Relaxed structures: Mo4SeTe7

Superlattices of Mo4SeTe7 and W4SeTe7 were built with (001) interfaces. Each has n planes of Mo and then n of W, and n was varied. Indices refer to the conventional cell of the ordered crystal (Pm). On the hexagonal axes of the simpler crystal in which Se and Te aren't told apart, (001) is of the type {0001}. Each stands free: its atoms and lattice relaxed, so the two kinds of layer share one in-plane lattice. The two pure crystals are given unstrained, in the same structure.

Mo2W2SeTe7 (Pm), 1 + 1 superlattice, relaxed in rev-vdW-DF2 (VASP):
{"group": "Pm", "cell": {"a": 6.069, "b": 3.505, "c": 14.004, "beta": 90.03}, "sites": [["Mo", "1a", 0.0069, 0, 0.7543], ["Mo", "1b", 0.494, 0.5, 0.7545], ["Se", "1a", 0.3342, 0, 0.8692], ["Te", "1a", 0.0006, 0, 0.1178], ["Te", "1a", 0.3347, 0, 0.6213], ["Te", "1a", 0.9993, 0, 0.3794], ["Te", "1b", 0.4982, 0.5, 0.1172], ["Te", "1b", 0.5002, 0.5, 0.3798], ["Te", "1b", 0.8325, 0.5, 0.6255], ["Te", "1b", 0.8334, 0.5, 0.8836], ["W", "1a", 0.3336, 0, 0.2489], ["W", "1b", 0.8323, 0.5, 0.2483]]}

Mo2W2SeTe7 (Pm), 2 + 2 superlattice, relaxed in rev-vdW-DF2 (VASP):
{"group": "Pm", "cell": {"a": 6.069, "b": 3.505, "c": 28.026, "beta": 90.03}, "sites": [["Mo", "1a", 0.0074, 0, 0.8774], ["Mo", "1a", 0.3333, 0, 0.1242], ["Mo", "1b", 0.4945, 0.5, 0.8774], ["Mo", "1b", 0.8324, 0.5, 0.1238], ["Se", "1a", 0.3339, 0, 0.4347], ["Se", "1a", 0.3346, 0, 0.9348], ["Te", "1a", 0.0007, 0, 0.0589], ["Te", "1a", 0.0007, 0, 0.5592], ["Te", "1a", 0.3344, 0, 0.31], ["Te", "1a", 0.3352, 0, 0.8109], ["Te", "1a", 0.9991, 0, 0.1891], ["Te", "1a", 0.9994, 0, 0.69], ["Te", "1b", 0.4981, 0.5, 0.0587], ["Te", "1b", 0.4983, 0.5, 0.559], ["Te", "1b", 0.5002, 0.5, 0.1892], ["Te", "1b", 0.5003, 0.5, 0.6902], ["Te", "1b", 0.8319, 0.5, 0.3124], ["Te", "1b", 0.8327, 0.5, 0.4417], ["Te", "1b", 0.833, 0.5, 0.813], ["Te", "1b", 0.8339, 0.5, 0.942], ["W", "1a", 0.0075, 0, 0.3769], ["W", "1a", 0.3335, 0, 0.6248], ["W", "1b", 0.4925, 0.5, 0.3769], ["W", "1b", 0.8324, 0.5, 0.6245]]}
